Relaxed structures: Cu2PbGeSe4

Biaxial strain was applied to Cu2PbGeSe4 in the (001) plane. Positive strain is tensile. Indices refer to the conventional cell of the ordered crystal (I-4). The atoms and the rest of the lattice relaxed, so that the only stress is the imposed one.

Cu2PbGeSe4 (I-4), -1.5% biaxial strain in the (001) plane, relaxed in PBE (VASP):
{"group": "I-4", "cell": {"a": 5.806, "c": 12.302}, "sites": [["Cu", "2a", 0, 0, 0], ["Cu", "2c", 0, 0.5, 0.25], ["Ge", "2d", 0, 0.5, 0.75], ["Pb", "2b", 0, 0, 0.5], ["Se", "8g", 0.2109, 0.2146, 0.8591]]}

Cu2PbGeSe4 (I-4), -3% biaxial strain in the (001) plane, relaxed in PBE (VASP):
{"group": "I-4", "cell": {"a": 5.718, "c": 12.541}, "sites": [["Cu", "2a", 0, 0, 0], ["Cu", "2c", 0, 0.5, 0.25], ["Ge", "2d", 0, 0.5, 0.75], ["Pb", "2b", 0, 0, 0.5], ["Se", "8g", 0.2118, 0.2142, 0.859]]}

Cu2PbGeSe4 (I-4), -4.5% biaxial strain in the (001) plane, relaxed in PBE (VASP):
{"group": "I-4", "cell": {"a": 5.629, "c": 12.772}, "sites": [["Cu", "2a", 0, 0, 0], ["Cu", "2c", 0, 0.5, 0.25], ["Ge", "2d", 0, 0.5, 0.75], ["Pb", "2b", 0, 0, 0.5], ["Se", "8g", 0.2129, 0.214, 0.859]]}

Cu2PbGeSe4 (I-4), -4.5% biaxial strain in the (001) plane, other dimensions held, relaxed in PBE (VASP):
{"group": "I-4", "cell": {"a": 5.629, "c": 12.057}, "sites": [["Cu", "2a", 0, 0, 0], ["Cu", "2c", 0, 0.5, 0.25], ["Ge", "2d", 0, 0.5, 0.75], ["Pb", "2b", 0, 0, 0.5], ["Se", "8g", 0.2118, 0.2118, 0.8591]]}
